Sc7AlN8 (P2/m)

This crystal was derived from Sc7InN8 (P2/m; itself made from ScN by substitution) by replacing In by Al.

Method
VASP relaxed the cell in PBE, with PBE PAW potentials (N, Al, Sc_sv), a 520 eV cutoff, Gaussian smearing of 0.02 eV. A copy was also relaxed with the machine-learned potential PET-OMat-S.

Computing times, on virtual CPUs of a shared server
Method | k-points | One run
PBE (VASP) | 4×7×2 | 4.4 min on 1 CPU
PET-OMat-S | n/a | under 1 s on 1 CPU
One run is the wall time to compute the 16-atom cell from scratch, at fixed geometry with those k-points, plus any analysis of its bands, orbitals and charges, which differs between methods.

Properties
Band gap (eV): PBE gives 0.11
Formation energy (eV/atom): PBE gives −1.784, PET-OMat-S gives −1.841
Volume per atom (Å³): PBE gives 11.18, PET-OMat-S gives 11.18
Bulk modulus (GPa): PET-OMat-S gives 197

The PBE gap is so narrow that the bands may be crossed or inverted. PBE in the program GPAW has no result, as it didn't converge within the allowed steps.

Stability
At 0 K, PET-OMat-S finds no imaginary vibration in a supercell of 64 atoms.

Structure
The crystal is monoclinic, P2/m (No. 10), with a = 5.484 Å, b = 3.161 Å, c = 10.472 Å, β = 99.8°. Its sites are N 2m (0.376, 0, 0.1267), 2n (0.383, 1/2, 0.6162), 2m (0.131, 0, 0.3784), 2n (0.126, 1/2, 0.8728); Sc 1a (0, 0, 0), 2n (0.251, 1/2, 0.2541), 1e (1/2, 1/2, 0), 2m (0.252, 0, 0.7461), 1f (0, 1/2, 1/2); Al 1g (1/2, 0, 1/2). Sc has 6 N at 2.22 to 2.28 Å; Al has 6 N at 2.16 to 2.20 Å.